Relaxed structures: Li3SbS4

In Li3SbS4, a fraction x of the S atoms was replaced by Se. Every composition used one cell of 8 atoms with 4 of these sites, and the atoms and the lattice relaxed.

Li3SbS4 (I-42m), relaxed in HSE06 (our DFT code):
{"group": "I-42m", "cell": {"a": 5.648, "c": 10.93}, "sites": [["Li", "2a", 0, 0, 0], ["Li", "4d", 0, 0.5, 0.25], ["S", "8i", 0.2383, 0.2383, 0.6248], ["Sb", "2b", 0, 0, 0.5]]}

Li3SbS4 (I-42m), relaxed in LDA (GPAW):
{"group": "I-42m", "cell": {"a": 5.556, "c": 10.659}, "sites": [["Li", "2a", 0, 0, 0], ["Li", "4d", 0, 0.5, 0.25], ["S", "8i", 0.2422, 0.2422, 0.6275], ["Sb", "2b", 0, 0, 0.5]]}

Li3SbS4 (I-42m), relaxed in vdW-DF3-opt2 (Quantum ESPRESSO):
{"group": "I-42m", "cell": {"a": 5.63, "c": 10.861}, "sites": [["Li", "2a", 0, 0, 0], ["Li", "4d", 0, 0.5, 0.25], ["S", "8i", 0.2426, 0.2426, 0.6273], ["Sb", "2b", 0, 0, 0.5]]}

Li3SbS4 (I-42m), relaxed in r2SCAN+D3(BJ) (GPAW):
{"group": "I-42m", "cell": {"a": 5.613, "c": 10.83}, "sites": [["Li", "2a", 0, 0, 0], ["Li", "4d", 0, 0.5, 0.25], ["S", "8i", 0.2398, 0.2398, 0.6257], ["Sb", "2b", 0, 0, 0.5]]}

Li3SbS4 (I-42m), relaxed in TPSSh (VASP):
{"group": "I-42m", "cell": {"a": 5.646, "c": 10.913}, "sites": [["Li", "2a", 0, 0, 0], ["Li", "4d", 0, 0.5, 0.25], ["S", "8i", 0.2396, 0.2396, 0.6254], ["Sb", "2b", 0, 0, 0.5]]}

Li3SbSeS3 (Cm), relaxed in PBEsol (our DFT code):
{"group": "Cm", "cell": {"a": 8.079, "b": 8.064, "c": 6.76, "beta": 126.48}, "sites": [["Li", "2a", 0.4992, 0.5, 0.9825], ["Li", "4b", 0.0042, 0.2635, 0.5098], ["S", "2a", 0.3768, 0, 0.2447], ["S", "4b", 0.3707, 0.2367, 0.7436], ["Sb", "2a", 0.4958, 0, 0.9998], ["Se", "2a", 0.3784, 0.5, 0.2662]]}

Li3SbSeS3 (Cm), relaxed in r2SCAN (our DFT code):
{"group": "Cm", "cell": {"a": 8.115, "b": 8.099, "c": 6.826, "beta": 126.19}, "sites": [["Li", "2a", 0.0007, 0, 0.9847], ["Li", "4b", 0.0037, 0.2624, 0.5092], ["S", "2a", 0.3785, 0, 0.243], ["S", "4b", 0.3721, 0.2354, 0.7471], ["Sb", "2a", 0.4953, 0, 0.9989], ["Se", "2a", 0.3738, 0.5, 0.2609]]}

Li3SbSeS3 (Cm), relaxed in vdW-DF3-opt2 (Quantum ESPRESSO):
{"group": "Cm", "cell": {"a": 8.085, "b": 8.066, "c": 6.797, "beta": 126.26}, "sites": [["Li", "2a", 0.4993, 0.5, 0.9828], ["Li", "4b", 0.0041, 0.2636, 0.5098], ["S", "2a", 0.3754, 0, 0.2456], ["S", "4b", 0.3704, 0.2387, 0.7429], ["Sb", "2a", 0.4958, 0, 0.9998], ["Se", "2a", 0.3805, 0.5, 0.2663]]}

Li3SbSe2S2 (Fmm2), relaxed in PBEsol (our DFT code):
{"group": "Fmm2", "cell": {"a": 8.16, "b": 8.198, "c": 10.966}, "sites": [["Li", "4a", 0, 0, 0.0172], ["Li", "8b", 0.25, 0.25, 0.2398], ["S", "8d", 0.2332, 0, 0.6292], ["Sb", "4a", 0, 0, 0.5004], ["Se", "8c", 0, 0.2496, 0.8721]]}

Li3SbSe2S2 (Fmm2), relaxed in r2SCAN (our DFT code):
{"group": "Fmm2", "cell": {"a": 8.196, "b": 8.237, "c": 11.13}, "sites": [["Li", "4a", 0, 0, 0.015], ["Li", "8b", 0.25, 0.25, 0.2405], ["S", "8d", 0.2322, 0, 0.6274], ["Sb", "4a", 0, 0, 0.5013], ["Se", "8c", 0, 0.2475, 0.374]]}

Li3SbSe2S2 (Fmm2), relaxed in LDA (GPAW):
{"group": "Fmm2", "cell": {"a": 8.06, "b": 8.087, "c": 10.832}, "sites": [["Li", "4a", 0, 0, 0.0176], ["Li", "8b", 0.25, 0.25, 0.2401], ["S", "8d", 0.2343, 0, 0.6297], ["Sb", "4a", 0, 0, 0.5001], ["Se", "8c", 0, 0.2477, 0.8714]]}

Li3SbSe2S2 (Fmm2), relaxed in vdW-DF3-opt2 (Quantum ESPRESSO):
{"group": "Fmm2", "cell": {"a": 8.162, "b": 8.208, "c": 11.068}, "sites": [["Li", "4a", 0, 0, 0.017], ["Li", "8b", 0.25, 0.25, 0.2398], ["S", "8d", 0.2352, 0, 0.6295], ["Sb", "4a", 0, 0, 0.5004], ["Se", "8c", 0, 0.2477, 0.8719]]}

Li3SbSe2S2 (Fmm2), relaxed in r2SCAN+D3(BJ) (GPAW):
{"group": "Fmm2", "cell": {"a": 8.137, "b": 8.176, "c": 11.039}, "sites": [["Li", "4a", 0, 0, 0.0155], ["Li", "8b", 0.25, 0.25, 0.2405], ["S", "8d", 0.233, 0, 0.6276], ["Sb", "4a", 0, 0, 0.501], ["Se", "8c", 0, 0.2487, 0.3736]]}

Li3SbSe2S2 (Fmm2), relaxed in TPSSh (VASP):
{"group": "Fmm2", "cell": {"a": 8.195, "b": 8.205, "c": 11.129}, "sites": [["Li", "4a", 0, 0, 0.0165], ["Li", "8b", 0.25, 0.25, 0.2411], ["S", "8d", 0.2324, 0, 0.6268], ["Sb", "4a", 0, 0, 0.5006], ["Se", "8c", 0, 0.2492, 0.3736]]}

Li3SbSe3S (Cm), relaxed in PBEsol (our DFT code):
{"group": "Cm", "cell": {"a": 8.29, "b": 8.313, "c": 6.887, "beta": 126.64}, "sites": [["Li", "2a", 0.0135, 0, 0.0176], ["Li", "4b", 0.4967, 0.2354, 0.4893], ["S", "2a", 0.3827, 0, 0.2466], ["Sb", "2a", 0.4946, 0, 0.0002], ["Se", "2a", 0.3708, 0.5, 0.2743], ["Se", "4b", 0.3725, 0.2461, 0.7414]]}

Li3SbSe3S (Cm), relaxed in r2SCAN (our DFT code):
{"group": "Cm", "cell": {"a": 8.319, "b": 8.344, "c": 6.975, "beta": 126.27}, "sites": [["Li", "2a", 0.0148, 0, 0.0149], ["Li", "4b", 0.4953, 0.2371, 0.4902], ["S", "2a", 0.3854, 0, 0.2457], ["Sb", "2a", 0.4959, 0, 0.0013], ["Se", "2a", 0.3679, 0.5, 0.2661], ["Se", "4b", 0.3727, 0.2438, 0.7458]]}

Li3SbSe3S (Cm), relaxed in vdW-DF3-opt2 (Quantum ESPRESSO):
{"group": "Cm", "cell": {"a": 8.293, "b": 8.32, "c": 6.937, "beta": 126.36}, "sites": [["Li", "2a", 0.014, 0, 0.0171], ["Li", "4b", 0.4961, 0.2356, 0.4894], ["S", "2a", 0.382, 0, 0.248], ["Sb", "2a", 0.4947, 0, 0.0003], ["Se", "2a", 0.3733, 0.5, 0.2733], ["Se", "4b", 0.3719, 0.2481, 0.7412]]}

Li3SbSe4 (I-42m), relaxed in HSE06 (our DFT code):
{"group": "I-42m", "cell": {"a": 5.965, "c": 11.398}, "sites": [["Li", "2a", 0, 0, 0], ["Li", "4d", 0, 0.5, 0.25], ["Sb", "2b", 0, 0, 0.5], ["Se", "8i", 0.2398, 0.2398, 0.6274]]}

Li3SbSe4 (I-42m), relaxed in LDA (GPAW):
{"group": "I-42m", "cell": {"a": 5.875, "c": 11.017}, "sites": [["Li", "2a", 0, 0, 0], ["Li", "4d", 0, 0.5, 0.25], ["Sb", "2b", 0, 0, 0.5], ["Se", "8i", 0.2435, 0.2435, 0.6309]]}

Li3SbSe4 (I-42m), relaxed in vdW-DF3-opt2 (Quantum ESPRESSO):
{"group": "I-42m", "cell": {"a": 5.958, "c": 11.284}, "sites": [["Li", "2a", 0, 0, 0], ["Li", "4d", 0, 0.5, 0.25], ["Sb", "2b", 0, 0, 0.5], ["Se", "8i", 0.2441, 0.2441, 0.6304]]}

Li3SbSe4 (I-42m), relaxed in r2SCAN+D3(BJ) (GPAW):
{"group": "I-42m", "cell": {"a": 5.925, "c": 11.276}, "sites": [["Li", "2a", 0, 0, 0], ["Li", "4d", 0, 0.5, 0.25], ["Sb", "2b", 0, 0, 0.5], ["Se", "8i", 0.2414, 0.2414, 0.6283]]}

Li3SbSe4 (I-42m), relaxed in TPSSh (VASP):
{"group": "I-42m", "cell": {"a": 5.967, "c": 11.332}, "sites": [["Li", "2a", 0, 0, 0], ["Li", "4d", 0, 0.5, 0.25], ["Sb", "2b", 0, 0, 0.5], ["Se", "8i", 0.241, 0.241, 0.6282]]}
